Relaxed structures: BaRh2B2

In BaRh2B2, every Rh atom was replaced by Co, Cu or Au. Each began in the structure of BaRh2B2, and the atoms and the lattice relaxed within its symmetry.

BaRh2B2 (I4/mmm), relaxed in vdW-DF-cx (VASP):
{"group": "I4/mmm", "cell": {"a": 3.898, "c": 11.189}, "sites": [["B", "4e", 0, 0, 0.3212], ["Ba", "2a", 0, 0, 0], ["Rh", "4d", 0, 0.5, 0.25]]}

BaCo2B2 (I4/mmm), relaxed in vdW-DF-cx (VASP):
{"group": "I4/mmm", "cell": {"a": 3.618, "c": 11.144}, "sites": [["B", "4e", 0, 0, 0.3173], ["Ba", "2a", 0, 0, 0], ["Co", "4d", 0, 0.5, 0.25]]}

BaCu2B2 (I4/mmm), relaxed in PBEsol (our DFT code):
{"group": "I4/mmm", "cell": {"a": 3.749, "c": 11.172}, "sites": [["B", "4e", 0, 0, 0.3236], ["Ba", "2a", 0, 0, 0], ["Cu", "4d", 0, 0.5, 0.25]]}

BaCu2B2 (I4/mmm), relaxed in vdW-DF-cx (VASP):
{"group": "I4/mmm", "cell": {"a": 3.763, "c": 11.177}, "sites": [["B", "4e", 0, 0, 0.3262], ["Ba", "2a", 0, 0, 0], ["Cu", "4d", 0, 0.5, 0.25]]}

BaAu2B2 (I4/mmm), relaxed in PBEsol (our DFT code):
{"group": "I4/mmm", "cell": {"a": 4.128, "c": 11.199}, "sites": [["Au", "4d", 0, 0.5, 0.25], ["B", "4e", 0, 0, 0.3291], ["Ba", "2a", 0, 0, 0]]}

BaAu2B2 (I4/mmm), relaxed in vdW-DF-cx (VASP):
{"group": "I4/mmm", "cell": {"a": 4.136, "c": 11.145}, "sites": [["Au", "4d", 0, 0.5, 0.25], ["B", "4e", 0, 0, 0.3333], ["Ba", "2a", 0, 0, 0]]}

BaAu2B2 (I4/mmm), held on the lattice of BaRh2B2, relaxed in r2SCAN (our DFT code):
{"group": "I4/mmm", "cell": {"a": 3.911, "c": 11.432}, "sites": [["Au", "4d", 0, 0.5, 0.25], ["B", "4e", 0, 0, 0.3459], ["Ba", "2a", 0, 0, 0]]}

BaAu2B2 (I4/mmm), held on the lattice of BaRh2B2, relaxed in PBEsol (our DFT code):
{"group": "I4/mmm", "cell": {"a": 3.884, "c": 11.248}, "sites": [["Au", "4d", 0, 0.5, 0.25], ["B", "4e", 0, 0, 0.3484], ["Ba", "2a", 0, 0, 0]]}

BaAu2B2 (I4/mmm), held on the lattice of BaRh2B2, relaxed in vdW-DF-cx (VASP):
{"group": "I4/mmm", "cell": {"a": 3.898, "c": 11.189}, "sites": [["Au", "4d", 0, 0.5, 0.25], ["B", "4e", 0, 0, 0.3513], ["Ba", "2a", 0, 0, 0]]}
